Relaxed structures: MnFeGe

One point defect at a time was put into MnFeGe: Mn vacancy; Ge vacancy (next to 6 Fe and 3 Mn). The perfect cell has 27 atoms. Its lattice was held, and the atoms relaxed.

MnFeGe (P-62m), spin-polarized, relaxed in PBEsol:
{"group": "P-62m", "cell": {"a": 6.462, "c": 3.103}, "sites": [["Fe", "3f", 0, 0.2694, 0], ["Ge", "1b", 0, 0, 0.5], ["Ge", "2c", "1/3", "2/3", 0], ["Mn", "3g", 0, 0.6092, 0.5]]}

A neutral Mn vacancy in MnFeGe (P-62m), 27-atom cell, spin-polarized, relaxed in PBEsol:
26
Lattice="-3.2308 -5.5959 3.1026 6.4616 0 3.1026 -3.2308 5.5959 3.1026" pbc="T T T"
Mn -1.306 -2.166 3.133
Ge 0.026 0 3.073
Mn 2.537 0 3.082
Mn -1.306 2.166 3.133
Ge 0.004 -3.782 4.589
Ge 3.224 -1.842 4.649
Fe -1.731 0 4.613
Fe 4.761 0 4.591
Ge 3.224 1.842 4.649
Ge 0.004 3.782 4.589
Fe -2.365 -4.012 4.685
Ge -3.288 -1.794 4.744
Fe 0.854 -1.515 4.656
Fe 0.854 1.515 4.656
Ge -3.288 1.794 4.744
Fe -2.365 4.012 4.685
Mn 1.981 -3.43 6.205
Mn -1.248 -2.199 6.178
Ge -6.28 0 6.224
Ge -0.025 0 6.205
Mn 2.493 0 6.222
Mn -1.248 2.199 6.178
Mn 1.981 3.43 6.205
Fe 0.842 -1.54 7.716
Fe 0.842 1.54 7.716
Fe -1.7 0 7.847

A neutral Ge vacancy (next to 6 Fe and 3 Mn) in MnFeGe (P-62m), 27-atom cell, spin-polarized, relaxed in PBEsol:
26
Lattice="-3.2308 -5.5959 3.1026 6.4616 0 3.1026 -3.2308 5.5959 3.1026" pbc="T T T"
Mn -1.256 -2.108 3.026
Ge 0.07 0.185 2.989
Mn 2.537 0.11 3.137
Mn -1.221 2.268 3.159
Fe -2.588 -4.419 3.957
Fe 0.793 -1.46 4.504
Fe 4.814 0.044 4.463
Fe -2.385 4.185 4.527
Ge -0.107 -3.74 4.583
Ge -3.24 -1.944 4.597
Fe -1.675 -0.039 4.572
Ge 3.18 -1.84 4.65
Ge -3.221 1.842 4.676
Fe 0.827 1.447 4.845
Ge 3.224 1.923 4.763
Ge 0.028 3.756 4.775
Mn 1.754 -3.225 6.183
Mn -1.362 -2.311 6.216
Mn -3.717 -0.086 6.21
Mn 2.486 -0.025 6.244
Mn -1.276 2.11 6.25
Ge -0.059 -0.187 6.318
Mn 1.942 3.381 6.325
Fe 0.794 1.416 7.843
Fe -1.52 0.07 8.234
Fe 0.757 -1.249 8.341
